Relaxed structures: In4GeSb2Te

In In4GeSb2Te, every Te atom was replaced by S or Se. Each began in the structure of In4GeSb2Te, and the atoms and the lattice relaxed within its symmetry.

In4GeSb2Te (I-42m), relaxed in LDA (GPAW):
{"group": "I-42m", "cell": {"a": 6.348, "c": 12.719}, "sites": [["Ge", "2a", 0, 0, 0], ["In", "8i", 0.2294, 0.2294, 0.8776], ["Sb", "4d", 0, 0.5, 0.25], ["Te", "2b", 0, 0, 0.5]]}

In4GeSb2Te (I-42m), relaxed in MS1 (VASP):
{"group": "I-42m", "cell": {"a": 6.476, "c": 12.976}, "sites": [["Ge", "2a", 0, 0, 0], ["In", "8i", 0.2289, 0.2289, 0.8772], ["Sb", "4d", 0, 0.5, 0.25], ["Te", "2b", 0, 0, 0.5]]}

In4GeSb2Te (I-42m), relaxed in r2SCAN+rVV10+SOC (our DFT code):
{"group": "I-42m", "cell": {"a": 6.442, "c": 12.901}, "sites": [["Ge", "2a", 0, 0, 0], ["In", "8i", 0.2283, 0.2283, 0.8775], ["Sb", "4d", 0, 0.5, 0.25], ["Te", "2b", 0, 0, 0.5]]}

In4GeSb2Te (I-42m), relaxed in CAM-B3LYP (our DFT code):
{"group": "I-42m", "cell": {"a": 6.464, "c": 12.936}, "sites": [["Ge", "2a", 0, 0, 0], ["In", "8i", 0.2279, 0.2279, 0.877], ["Sb", "4d", 0, 0.5, 0.25], ["Te", "2b", 0, 0, 0.5]]}

In4GeSb2Te (I-42m), relaxed in PBEsol+D3(BJ) (SIESTA):
{"group": "I-42m", "cell": {"a": 6.406, "c": 12.839}, "sites": [["Ge", "2a", 0, 0, 0], ["In", "8i", 0.2292, 0.2292, 0.8775], ["Sb", "4d", 0, 0.5, 0.25], ["Te", "2b", 0, 0, 0.5]]}

In4GeSb2S (I-42m), relaxed in PBEsol (our DFT code):
{"group": "I-42m", "cell": {"a": 6.278, "c": 12.588}, "sites": [["Ge", "2a", 0, 0, 0], ["In", "8i", 0.2477, 0.2477, 0.8845], ["S", "2b", 0, 0, 0.5], ["Sb", "4d", 0, 0.5, 0.25]]}

In4GeSb2S (I-42m), relaxed in LDA (GPAW):
{"group": "I-42m", "cell": {"a": 6.189, "c": 12.413}, "sites": [["Ge", "2a", 0, 0, 0], ["In", "8i", 0.2476, 0.2476, 0.8845], ["S", "2b", 0, 0, 0.5], ["Sb", "4d", 0, 0.5, 0.25]]}

In4GeSb2S (I-42m), relaxed in MS1 (VASP):
{"group": "I-42m", "cell": {"a": 6.321, "c": 12.656}, "sites": [["Ge", "2a", 0, 0, 0], ["In", "8i", 0.2464, 0.2464, 0.8838], ["S", "2b", 0, 0, 0.5], ["Sb", "4d", 0, 0.5, 0.25]]}

In4GeSb2S (I-42m), relaxed in r2SCAN+rVV10+SOC (our DFT code):
{"group": "I-42m", "cell": {"a": 6.271, "c": 12.604}, "sites": [["Ge", "2a", 0, 0, 0], ["In", "8i", 0.2467, 0.2467, 0.8845], ["S", "2b", 0, 0, 0.5], ["Sb", "4d", 0, 0.5, 0.25]]}

In4GeSb2S (I-42m), relaxed in CAM-B3LYP (our DFT code):
{"group": "I-42m", "cell": {"a": 6.293, "c": 12.665}, "sites": [["Ge", "2a", 0, 0, 0], ["In", "8i", 0.2446, 0.2446, 0.8833], ["S", "2b", 0, 0, 0.5], ["Sb", "4d", 0, 0.5, 0.25]]}

In4GeSb2S (I-42m), relaxed in HSE06 (our DFT code):
{"group": "I-42m", "cell": {"a": 6.297, "c": 12.672}, "sites": [["Ge", "2a", 0, 0, 0], ["In", "8i", 0.2464, 0.2464, 0.8838], ["S", "2b", 0, 0, 0.5], ["Sb", "4d", 0, 0.5, 0.25]]}

In4GeSb2S (I-42m), relaxed in PBEsol+D3(BJ) (SIESTA):
{"group": "I-42m", "cell": {"a": 6.248, "c": 12.537}, "sites": [["Ge", "2a", 0, 0, 0], ["In", "8i", 0.2471, 0.2471, 0.8845], ["S", "2b", 0, 0, 0.5], ["Sb", "4d", 0, 0.5, 0.25]]}

In4GeSb2Se (I-42m), relaxed in PBEsol (our DFT code):
{"group": "I-42m", "cell": {"a": 6.34, "c": 12.724}, "sites": [["Ge", "2a", 0, 0, 0], ["In", "8i", 0.2401, 0.2401, 0.8817], ["Sb", "4d", 0, 0.5, 0.25], ["Se", "2b", 0, 0, 0.5]]}

In4GeSb2Se (I-42m), relaxed in MS1 (VASP):
{"group": "I-42m", "cell": {"a": 6.371, "c": 12.829}, "sites": [["Ge", "2a", 0, 0, 0], ["In", "8i", 0.2392, 0.2392, 0.8812], ["Sb", "4d", 0, 0.5, 0.25], ["Se", "2b", 0, 0, 0.5]]}

In4GeSb2Se (I-42m), relaxed in r2SCAN+rVV10+SOC (our DFT code):
{"group": "I-42m", "cell": {"a": 6.335, "c": 12.727}, "sites": [["Ge", "2a", 0, 0, 0], ["In", "8i", 0.2393, 0.2393, 0.8817], ["Sb", "4d", 0, 0.5, 0.25], ["Se", "2b", 0, 0, 0.5]]}

In4GeSb2Se (I-42m), relaxed in CAM-B3LYP (our DFT code):
{"group": "I-42m", "cell": {"a": 6.358, "c": 12.758}, "sites": [["Ge", "2a", 0, 0, 0], ["In", "8i", 0.2377, 0.2377, 0.8806], ["Sb", "4d", 0, 0.5, 0.25], ["Se", "2b", 0, 0, 0.5]]}

In4GeSb2Se (I-42m), relaxed in PBEsol+D3(BJ) (SIESTA):
{"group": "I-42m", "cell": {"a": 6.31, "c": 12.676}, "sites": [["Ge", "2a", 0, 0, 0], ["In", "8i", 0.2395, 0.2395, 0.8815], ["Sb", "4d", 0, 0.5, 0.25], ["Se", "2b", 0, 0, 0.5]]}

In4GeSb2Se (I-42m), held on the lattice of In4GeSb2Te, relaxed in r2SCAN (our DFT code):
{"group": "I-42m", "cell": {"a": 6.478, "c": 12.965}, "sites": [["Ge", "2a", 0, 0, 0], ["In", "8i", 0.2385, 0.2385, 0.8811], ["Sb", "4d", 0, 0.5, 0.25], ["Se", "2b", 0, 0, 0.5]]}

In4GeSb2Se (I-42m), held on the lattice of In4GeSb2Te, relaxed in PBEsol (our DFT code):
{"group": "I-42m", "cell": {"a": 6.441, "c": 12.905}, "sites": [["Ge", "2a", 0, 0, 0], ["In", "8i", 0.2396, 0.2396, 0.8813], ["Sb", "4d", 0, 0.5, 0.25], ["Se", "2b", 0, 0, 0.5]]}

In4GeSb2Se (I-42m), held on the lattice of In4GeSb2Te, relaxed in LDA (GPAW):
{"group": "I-42m", "cell": {"a": 6.348, "c": 12.719}, "sites": [["Ge", "2a", 0, 0, 0], ["In", "8i", 0.2396, 0.2396, 0.8813], ["Sb", "4d", 0, 0.5, 0.25], ["Se", "2b", 0, 0, 0.5]]}

In4GeSb2Se (I-42m), held on the lattice of In4GeSb2Te, relaxed in MS1 (VASP):
{"group": "I-42m", "cell": {"a": 6.476, "c": 12.975}, "sites": [["Ge", "2a", 0, 0, 0], ["In", "8i", 0.2386, 0.2386, 0.8809], ["Sb", "4d", 0, 0.5, 0.25], ["Se", "2b", 0, 0, 0.5]]}

In4GeSb2Se (I-42m), held on the lattice of In4GeSb2Te, relaxed in r2SCAN+rVV10+SOC (our DFT code):
{"group": "I-42m", "cell": {"a": 6.442, "c": 12.902}, "sites": [["Ge", "2a", 0, 0, 0], ["In", "8i", 0.2388, 0.2388, 0.8813], ["Sb", "4d", 0, 0.5, 0.25], ["Se", "2b", 0, 0, 0.5]]}

In4GeSb2Se (I-42m), held on the lattice of In4GeSb2Te, relaxed in CAM-B3LYP (our DFT code):
{"group": "I-42m", "cell": {"a": 6.464, "c": 12.937}, "sites": [["Ge", "2a", 0, 0, 0], ["In", "8i", 0.2365, 0.2365, 0.88], ["Sb", "4d", 0, 0.5, 0.25], ["Se", "2b", 0, 0, 0.5]]}

In4GeSb2Se (I-42m), held on the lattice of In4GeSb2Te, relaxed in HSE06 (our DFT code):
{"group": "I-42m", "cell": {"a": 6.475, "c": 12.963}, "sites": [["Ge", "2a", 0, 0, 0], ["In", "8i", 0.2389, 0.2389, 0.8809], ["Sb", "4d", 0, 0.5, 0.25], ["Se", "2b", 0, 0, 0.5]]}

In4GeSb2Se (I-42m), held on the lattice of In4GeSb2Te, relaxed in PBEsol+D3(BJ) (SIESTA):
{"group": "I-42m", "cell": {"a": 6.406, "c": 12.841}, "sites": [["Ge", "2a", 0, 0, 0], ["In", "8i", 0.2391, 0.2391, 0.8812], ["Sb", "4d", 0, 0.5, 0.25], ["Se", "2b", 0, 0, 0.5]]}
